Computed properties of NbCo6Ge3Si3 (P6mm)

The starting structure is that of HfCo6Ge6 (P6/mmm), with Hf replaced by Nb and half of the Ge replaced by Si in one ordered arrangement.

PBEsol: plane-wave DFT (VASP), gave the structure
MACE-MPA-0: machine-learned potential, relaxed for itself
r2SCAN: meta-GGA DFT (VASP), at the PBEsol geometry

Computing times, on virtual CPUs of a shared server
Method | k-points | One run
PBEsol (VASP) | 8×8×5 | 3.1 min on 2 CPUs
r2SCAN (VASP) | 8×8×5 | 11 min on 2 CPUs
MACE-MPA-0 | n/a | under 1 s on 1 CPU
One run is the wall time to compute the 13-atom cell from scratch, at fixed geometry with those k-points, plus any analysis of its bands, orbitals and charges, which differs between methods.

The density of states is a broadened average over interpolated bands, and can be 20% or more from the value at the Fermi level itself. The properties listed below are for a state with no moment on Co. The k-mesh alone can make changes of about 3% in the density of states, so its trend here is hardly resolved.

data_NbCo6Ge3Si3
_symmetry_space_group_name_H-M 'P6mm'
_symmetry_Int_Tables_number 183
_cell_length_a 4.885
_cell_length_b 4.885
_cell_length_c 7.547
_cell_angle_alpha 90
_cell_angle_beta 90
_cell_angle_gamma 120
loop_
_atom_site_label
_atom_site_fract_x
_atom_site_fract_y
_atom_site_fract_z
Si1 0.3333 0.6667 0.5005
Si2 0 0 0.3343
Co1 0 0.5 0.7445
Co2 0 0.5 0.2579
Ge1 0.3333 0.6667 0.0009
Ge2 0 0 0.6556
Nb1 0 0 0.0001

Method | Formation energy (eV/atom) | Volume per atom (Å³) | Bulk modulus (GPa) | Density of states within 0.4 eV of E_F (states/eV per atom)
PBEsol | −0.470 | 12.00 | n/a | 0.68
MACE-MPA-0 | −0.338 | 12.42 | 188 | n/a
r2SCAN | n/a | n/a | n/a | 0.55

It has no band gap in PBEsol, and the states at the Fermi level are mainly Co d.

At 0 K, MACE-MPA-0 finds it unstable, with imaginary vibration at the zone centre (down to 62i cm⁻¹).